Crystal record: HfPt7 (Fm-3m)

This crystal was built from ScPt7 (Fm-3m) by replacing Sc by Hf.

The geometry is from r2SCAN (our DFT code, 500 eV cutoff) under symmetry constraints. Values from the hybrid HSE06 (our DFT code) and PBEsol (our DFT code) follow a separate relaxation.

Computing times, on virtual CPUs of a shared AMD EPYC server
Method | k-points | One run
r2SCAN (our DFT code) | 9×9×9 | 46 s on 1 CPU
PBEsol (our DFT code) | 9×9×9 | 32 s on 1 CPU
SCAN (VASP) | 9×9×9 | not given
TM (VASP) | 9×9×9 | not given
HSE12+SOC (our DFT code) | 7×7×7 | 2.4 min on 16 CPUs
HSE06 (our DFT code) | 7×7×7 | 30 s on 8 CPUs
One run is the wall time to compute the 8-atom cell from scratch, at fixed geometry with those k-points, plus any analysis of its bands, orbitals and charges, which differs between methods.

The resistivity is only the part that phonons cause in a perfect, ordered crystal, by the Boltzmann equation with harmonic phonons and no thermal expansion. In tests, half of 74 compounds measured 1.1 to 2 times r2SCAN's value, or 1.2 to 2.1 times PBEsol's, in part from their defects. A quarter measured more, carbides often several times as much, and a few about a third less than was computed. Spin-orbit coupling is left out, and can matter with Hf or Pt: in tests with Ta, W, Re, Ir and Pt, leaving it out put the resistivity 4 to 36% low. HSE06 tends to make a metal's bands too wide and its moments too large, so a GGA is often nearer to measurement.

Formation energy (eV/atom): r2SCAN gives −0.539, HSE06 gives −0.596, PBEsol gives −0.515
Volume per atom (Å³): r2SCAN gives 15.72, HSE06 gives 15.62, PBEsol gives 15.45
Resistivity from phonons at 300 K (mean over directions), in μΩ cm: r2SCAN gives 16.2, PBEsol gives 13.6
Bulk modulus (GPa): HSE06 gives 257, PBEsol gives 269

It has no band gap in r2SCAN, and the states at the Fermi level are mainly Pt d. It has none in HSE12+SOC or HSE06 either. The tight-binding model GFN1-xTB disagrees on the volume per atom, giving 18.27 Å³.

At 0 K, r2SCAN finds no imaginary vibration in a supercell of 64 atoms.

{"space_group": "Fm-3m (No. 225)", "abc_angstrom": [7.952, 7.952, 7.952], "angles": [90, 90, 90], "sites": [["Hf", "4a", 0, 0, 0], ["Pt", "4b", 0, 0, 0.5], ["Pt", "24d", 0, 0.25, 0.25]]}